Crystal record: Ti4SnN2 (Cmcm)

Ti4SnN2 was derived from Ti4GeN2 (Cmcm) by replacing Ge by Sn.

VASP relaxed the cell in r2SCAN, with PBE PAW potentials (N, Ti_sv, Sn_d), a 520 eV cutoff, Gaussian smearing of 0.1 eV. A copy was also relaxed with PBEsol (VASP) and the machine-learned potential PET-OMAD-S.

Computing times, on virtual CPUs of a shared Intel Xeon server
Method | k-points | One run
r2SCAN (VASP) | 10×10×3 | 3.1 min on 16 CPUs
PBEsol (VASP) | 10×10×3 | 3.3 min on 6 CPUs
PET-OMAD-S | n/a | under 1 s on 1 CPU
One run is the wall time to compute the 14-atom cell from scratch, at fixed geometry with those k-points, plus any analysis of its bands, orbitals and charges, which differs between methods.

The density of states is a broadened average over interpolated bands, and can be 20% or more from the value at the Fermi level itself.

The crystal is orthorhombic (Cmcm). Its primitive cell in fractional coordinates:
a, b, c = 5.53, 5.53, 10.955 Å; α, β, γ = 90°, 90°, 146.12°
N 0.6333 0.3667 0.0592
N 0.3667 0.6333 0.9408
N 0.3667 0.6333 0.5592
N 0.6333 0.3667 0.4408
Ti 0 0 0
Ti 0 0 0.5
Ti 0.5989 0.4011 0.25
Ti 0.4011 0.5989 0.75
Ti 0.7487 0.2513 0.5975
Ti 0.2513 0.7487 0.4025
Ti 0.2513 0.7487 0.0975
Ti 0.7487 0.2513 0.9025
Sn 0.8923 0.1077 0.25
Sn 0.1077 0.8923 0.75

Property | r2SCAN | PBEsol | PET-OMAD-S
Formation energy (eV/atom) | −1.251 | −1.276 | −1.288
Volume per atom (Å³) | 13.34 | 13.00 | 12.97
Bulk modulus (GPa) | n/a | n/a | 174
Density of states within 0.4 eV of E_F (states/eV per atom) | 0.51 | 0.53 | n/a

It has no band gap in r2SCAN, and the states at the Fermi level are mainly Ti d. The tight-binding model GFN1-xTB has no result, as it relaxes the parent to another structure.

At 0 K, PET-OMAD-S finds no imaginary vibration in a supercell of 56 atoms.